Hexagonal Zr2VC from first principles

This crystal was modelled from Zr2TiC (P-6m2; itself made from Ti2AlC by substitution) by replacing Ti by V.

We optimised the atoms and lattice with plane-wave r2SCAN in our DFT code, keeping the symmetry. For comparison we relaxed it with the hybrid HSE06 (our DFT code) and PBEsol (our DFT code).

Computing times, on virtual CPUs of a shared Intel Xeon server
Method | k-points | One run
r2SCAN (our DFT code) | 14×14×3 | 98 s on 1 CPU
r2SCAN (VASP) | 14×14×3 | not given
PBEsol (our DFT code) | 14×14×3 | 46 s on 1 CPU
r2SCAN+SOC (our DFT code) | 14×14×3 | 3.1 min on 1 CPU
HSE06 (our DFT code) | 11×11×3 | 92 s on 6 CPUs
HISS (our DFT code) | 11×11×3 | 1.7 min on 6 CPUs
RPA@r2SCAN (VASP) | n/a | not given
PBEsol+DMFT (w2dynamics) | 14×14×2 | not given
One run is the wall time to compute the 8-atom cell from scratch, at fixed geometry with those k-points, plus any analysis of its bands, orbitals and charges, which differs between methods. The RPA's time for a cell covers about twenty starts of its program, on the primitive cell and several k-meshes, which count as one run. DMFT's k-points and times are for primitive cells, which can have fewer atoms, and one run covers its bands and all the iterations of its loop.

A machine-learned potential finds that this structure, once disturbed, distorts and gains at least 20 meV per atom. The formation energy's elemental references include diamond-cubic C. HSE06 tends to make a metal's bands too wide and its moments too large, so a GGA is often nearer to measurement. The density of states is a broadened average over interpolated bands, and can be 20% or more from the value at the Fermi level itself.

The crystal is hexagonal (P-6m2). Its primitive cell in POSCAR format:
Zr2VC
1.0
3.1195 0 0
-1.5597 2.7015 0
0 0 15.3999
C V Zr
2 2 4
Direct
0 0 0.7264
0 0 0.2736
0.6667 0.3333 0.3382
0.6667 0.3333 0.6618
0.3333 0.6667 0.5
0.6667 0.3333 0
0.3333 0.6667 0.8192
0.3333 0.6667 0.1808

Method | Formation energy (eV/atom) | Volume per atom (Å³) | Density of states at E_F (states/eV per atom) | Highest phonon at Γ (cm⁻¹)
r2SCAN | −0.333 | 16.22 | 1.00 | n/a
HSE06 | −0.325 | 16.02 | 0.67 | n/a
PBEsol | −0.298 | 15.72 | 1.14 | 604

It has no band gap in r2SCAN, and the states at the Fermi level are mainly Zr d and V d. It has none in HSE06 or HISS either. Dynamical mean-field theory (PBEsol+DMFT in w2dynamics; U = 4.9 eV and J = 0.64 eV on V d) describes the paramagnet at 600 K. Such results depend on U and J. The paramagnet is a Fermi liquid. It has a mass enhancement of 1.1 and no large unscreened d moment.

At 0 K, PBEsol finds it unstable, with imaginary vibration at the zone centre (down to 99i cm⁻¹). The RPA's numerical error is about 5 meV per atom in a crystal with a clear gap and 15 in one without, or at times three times that, so it doesn't resolve smaller differences. In RPA@r2SCAN (VASP), at the r2SCAN geometry, this crystal's formation energy from the elements is −0.296 eV/atom.